Fe4CoMn3B4 (Amm2)

Fe4CoMn3B4 was derived from Co5Ni3B4 (Amm2; itself made from Co2B by substitution) by replacing 80% of the Co by Fe in an ordered pattern, then replacing Ni by Mn.

Method
Structure relaxed by r2SCAN in the program VASP. Relaxed separately: PBEsol (VASP) and the machine-learned potential PET-OMat-S.

Computing times, on virtual CPUs of a shared Intel Xeon server
Method | k-points | One run
r2SCAN (VASP) | 4×8×8 | not given
PBEsol (VASP) | 4×8×8 | not given
PET-OMat-S | n/a | under 1 s on 1 CPU
PBEsol+DMFT (w2dynamics) | 10×10×4 | 13 min on 16 CPUs
One run is the wall time to compute the 12-atom cell from scratch, at fixed geometry with those k-points, plus any analysis of its bands, orbitals and charges, which differs between methods. DMFT's k-points and times are for primitive cells, which can have fewer atoms, and one run covers its bands and all the iterations of its loop.

r2SCAN tends to overstate a metal's moments. The formation energy's elemental references include antiferromagnetic fcc Mn. Bulk Fe4CoMn3B4 was computed with parallel spins. At its relaxed geometry under PBEsol, one antiparallel start ends about 20 meV per magnetic atom higher, and no other order was tried. That test may not hold for r2SCAN, which finds much larger moments.

Structure
data_Fe4CoMn3B4
_symmetry_space_group_name_H-M 'Amm2'
_symmetry_Int_Tables_number 38
_cell_length_a 7.264
_cell_length_b 4.27
_cell_length_c 7.265
_cell_angle_alpha 90
_cell_angle_beta 90
_cell_angle_gamma 90
loop_
_atom_site_label
_atom_site_fract_x
_atom_site_fract_y
_atom_site_fract_z
B1 0.25 0.2687 0.0017
Fe1 0.3329 0 0.7544
Fe2 0.5 0 0.4165
Fe3 0 0 0.912
Co1 0 0 0.5787
Mn1 0.5 0 0.0821
Mn2 0.1684 0 0.2476

Properties
Property | r2SCAN | PBEsol | PET-OMat-S
Formation energy (eV/atom) | −0.232 | −0.391 | −0.318
Spin moment per atom (μB) | 1.58 | 0.61 | n/a
Volume per atom (Å³) | 9.39 | 8.49 | 8.92
Bulk modulus (GPa) | n/a | n/a | 141

It has no band gap in r2SCAN, and the states at the Fermi level are mainly Fe d and Mn d. Dynamical mean-field theory (PBEsol+DMFT in w2dynamics; U = 7.3 eV and J = 0.88 eV on Co d; U = 6.6 eV and J = 0.82 eV on Fe d; U = 6 eV and J = 0.76 eV on Mn d) describes the paramagnet at 600 K. Such results depend on U and J. The paramagnet is a metal whose quasiparticles are damped, so its mass enhancement is rough. It has a mass enhancement of 2.6 and unscreened d moments of up to 1.5 μB.

Stability
At 0 K, PET-OMat-S finds no imaginary vibration in a supercell of 48 atoms.